Relaxed structures: MgV2Se4

Films of MgV2Se4 with (010) faces were cut to different thicknesses. Each has the bulk's composition, and bare surfaces. Indices refer to the conventional cell of the ordered crystal (C2/m). The in-plane lattice was held at the bulk's, and all atoms relaxed.

The (010) surface of MgV2Se4 (C2/m), 5.1 Å film, spin-polarized, relaxed in PBEsol (GPAW):
21
Lattice="12.7809 0 0 -0.3175 5.9971 0 0 0 16.3827" pbc="T T F"
Se 8.394 1.789 6.044
Se 4.069 4.208 6.044
Se 1.876 0.412 6.322
Se 10.587 5.585 6.322
Mg 6.232 2.999 6.553
V 3.068 2.278 7.04
V 9.395 3.719 7.04
Mg 0 0 8.191
V 9.437 0.624 8.191
Se 5.021 1.245 8.191
Se 11.119 2.53 8.191
Se 1.344 3.467 8.191
Se 7.442 4.753 8.191
V 3.027 5.373 8.191
V 3.068 2.278 9.343
V 9.395 3.719 9.343
Mg 6.232 2.999 9.83
Se 1.876 0.412 10.061
Se 10.587 5.585 10.061
Se 8.394 1.789 10.339
Se 4.069 4.208 10.339

The (010) surface of MgV2Se4 (C2/m), 6.8 Å film, relaxed in PBEsol (GPAW):
28
Lattice="12.7809 0 0 -0.3175 5.9971 0 0 0 18.074" pbc="T T F"
Se 2.141 0.973 6.134
Se 10.322 5.024 6.134
Se 8.203 1.351 6.232
Se 4.261 4.646 6.232
Mg 6.232 2.999 6.755
V 3.045 2.884 7.185
V 9.418 3.113 7.185
Mg 0 0 7.281
Se 11.251 1.995 8.16
Se 1.212 4.002 8.16
V 9.487 0.297 8.333
V 2.977 5.7 8.333
Se 4.692 1.863 8.524
Se 7.771 4.134 8.524
Se 1.54 1.135 9.55
Se 10.924 4.862 9.55
V 9.526 2.702 9.741
V 2.937 3.295 9.741
Se 7.762 1.004 9.914
Se 4.702 4.993 9.914
Mg 6.232 2.999 10.793
V 3.186 0.115 10.889
V 9.277 5.882 10.889
Mg 0 0 11.319
Se 10.81 1.647 11.842
Se 1.653 4.35 11.842
Se 4.09 2.025 11.94
Se 8.373 3.972 11.94

The (010) surface of MgV2Se4 (C2/m), 8.5 Å film, relaxed in PBEsol (GPAW):
35
Lattice="12.7809 0 0 -0.3175 5.9971 0 0 0 19.7653" pbc="T T F"
Se 8.184 1.368 6.147
Se 4.279 4.629 6.147
Se 1.873 0.879 6.31
Se 10.59 5.118 6.31
Mg 6.232 2.999 6.636
V 2.919 2.905 7.035
V 9.544 3.092 7.035
Mg 0 0 7.946
V 9.507 0.57 8.161
Se 4.547 1.715 8.237
Se 7.917 4.282 8.237
V 2.956 5.427 8.161
Se 11.266 2.236 8.31
Se 1.197 3.761 8.31
Se 1.88 0.761 9.883
Se 7.847 1.044 9.883
V 9.493 2.875 9.883
Mg 6.232 2.999 9.883
V 2.971 3.122 9.883
Se 4.617 4.953 9.883
Se 10.583 5.236 9.883
Se 4.547 1.715 11.528
Se 11.266 2.236 11.456
Se 1.197 3.761 11.456
Se 7.917 4.282 11.528
V 9.507 0.57 11.604
V 2.956 5.427 11.604
Mg 0 0 11.82
V 2.919 2.905 12.731
V 9.544 3.092 12.731
Mg 6.232 2.999 13.13
Se 1.873 0.879 13.456
Se 10.59 5.118 13.456
Se 8.184 1.368 13.619
Se 4.279 4.629 13.619
